Relaxed structures: LaIr2Ge2

One point defect at a time was put into LaIr2Ge2: Ge vacancy (4-fold site); Ge vacancy (5-fold site). The perfect cell has 30 atoms. Its lattice was held, and the atoms relaxed.

LaIr2Ge2 (P4/nmm), relaxed in r2SCAN+SOC:
{"group": "P4/nmm", "origin": 2, "cell": {"a": 4.286, "c": 10.175}, "sites": [["Ge", "2b", 0.25, 0.75, 0.5], ["Ge", "2c", 0.25, 0.25, 0.1297], ["Ir", "2a", 0.25, 0.75, 0], ["Ir", "2c", 0.25, 0.25, 0.3732], ["La", "2c", 0.25, 0.25, 0.7445]]}

A neutral Ge vacancy (4-fold site) in LaIr2Ge2 (P4/nmm), 30-atom cell, relaxed in r2SCAN:
{"group": "C222", "cell": {"a": 6.066, "b": 18.197, "c": 10.168}, "sites": [["Ge", "2c", 0, 0.5, 0.5], ["Ge", "4h", 0, 0.1604, 0.5], ["Ge", "4h", 0, 0.3358, 0.5], ["Ge", "4k", 0.25, 0.25, 0.8678], ["Ge", "8l", 0.2477, 0.0836, 0.1283], ["Ir", "2a", 0, 0, 0], ["Ir", "2b", 0, 0.5, 0], ["Ir", "4g", 0, 0.1677, 0], ["Ir", "4g", 0, 0.333, 0], ["Ir", "4k", 0.25, 0.25, 0.6202], ["Ir", "8l", 0.247, 0.0802, 0.3715], ["La", "4k", 0.25, 0.25, 0.2585], ["La", "8l", 0.2484, 0.4176, 0.7436]]}

A neutral Ge vacancy (4-fold site) in LaIr2Ge2 (P4/nmm), 30-atom cell, relaxed in PBEsol:
{"group": "C222", "cell": {"a": 6.02, "b": 18.06, "c": 10.129}, "sites": [["Ge", "2c", 0, 0.5, 0.5], ["Ge", "4h", 0, 0.161, 0.5], ["Ge", "4h", 0, 0.3372, 0.5], ["Ge", "4k", 0.25, 0.25, 0.8661], ["Ge", "8l", 0.2476, 0.0838, 0.1295], ["Ir", "2a", 0, 0, 0], ["Ir", "2b", 0, 0.5, 0], ["Ir", "4g", 0, 0.1679, 0], ["Ir", "4g", 0, 0.3327, 0], ["Ir", "4k", 0.25, 0.25, 0.6199], ["Ir", "8l", 0.242, 0.0785, 0.3722], ["La", "4k", 0.25, 0.25, 0.2589], ["La", "8l", 0.2475, 0.4175, 0.745]]}

A neutral Ge vacancy (5-fold site) in LaIr2Ge2 (P4/nmm), 30-atom cell, relaxed in r2SCAN:
{"group": "Cmm2", "cell": {"a": 6.066, "b": 18.197, "c": 10.168}, "sites": [["Ge", "2b", 0, 0.5, 0.125], ["Ge", "4c", 0.25, 0.25, 0.5033], ["Ge", "4e", 0, 0.1659, 0.1264], ["Ge", "4e", 0, 0.3364, 0.8799], ["Ge", "8f", 0.2385, 0.4135, 0.4986], ["Ir", "2a", 0, 0, 0.6017], ["Ir", "2b", 0, 0.5, 0.3692], ["Ir", "4c", 0.25, 0.25, 0.9997], ["Ir", "4e", 0, 0.1674, 0.3725], ["Ir", "4e", 0, 0.3315, 0.6356], ["Ir", "8f", 0.2391, 0.0791, 0.0007], ["La", "2a", 0, 0, 0.2547], ["La", "2b", 0, 0.5, 0.7537], ["La", "4e", 0, 0.1583, 0.7511], ["La", "4e", 0, 0.333, 0.2459]]}

A neutral Ge vacancy (5-fold site) in LaIr2Ge2 (P4/nmm), 30-atom cell, relaxed in PBEsol:
{"group": "Cmm2", "cell": {"a": 6.02, "b": 18.06, "c": 10.129}, "sites": [["Ge", "2b", 0, 0.5, 0.1255], ["Ge", "4c", 0.25, 0.25, 0.5021], ["Ge", "4e", 0, 0.1661, 0.1274], ["Ge", "4e", 0, 0.3373, 0.8793], ["Ge", "8f", 0.2431, 0.4151, 0.4996], ["Ir", "2a", 0, 0, 0.6149], ["Ir", "2b", 0, 0.5, 0.3693], ["Ir", "4c", 0.25, 0.25, 0.9993], ["Ir", "4e", 0, 0.1668, 0.372], ["Ir", "4e", 0, 0.3323, 0.6345], ["Ir", "8f", 0.2345, 0.0777, 0.9979], ["La", "2a", 0, 0, 0.2541], ["La", "2b", 0, 0.5, 0.7543], ["La", "4e", 0, 0.1614, 0.7515], ["La", "4e", 0, 0.3343, 0.2449]]}

A neutral Ge vacancy (5-fold site) in LaIr2Ge2 (P4/nmm), 30-atom cell, relaxed in r2SCAN+SOC:
{"group": "Cmm2", "cell": {"a": 6.061, "b": 18.184, "c": 10.175}, "sites": [["Ge", "2b", 0, 0.5, 0.1254], ["Ge", "4c", 0.25, 0.25, 0.5034], ["Ge", "4e", 0, 0.166, 0.1269], ["Ge", "4e", 0, 0.3366, 0.8794], ["Ge", "8f", 0.2405, 0.414, 0.4985], ["Ir", "2a", 0, 0, 0.6052], ["Ir", "2b", 0, 0.5, 0.3697], ["Ir", "4c", 0.25, 0.25, 0.9998], ["Ir", "4e", 0, 0.1677, 0.3726], ["Ir", "4e", 0, 0.3321, 0.6347], ["Ir", "8f", 0.2378, 0.0788, 0.0001], ["La", "2a", 0, 0, 0.2549], ["La", "2b", 0, 0.5, 0.7535], ["La", "4e", 0, 0.1599, 0.751], ["La", "4e", 0, 0.3336, 0.2458]]}
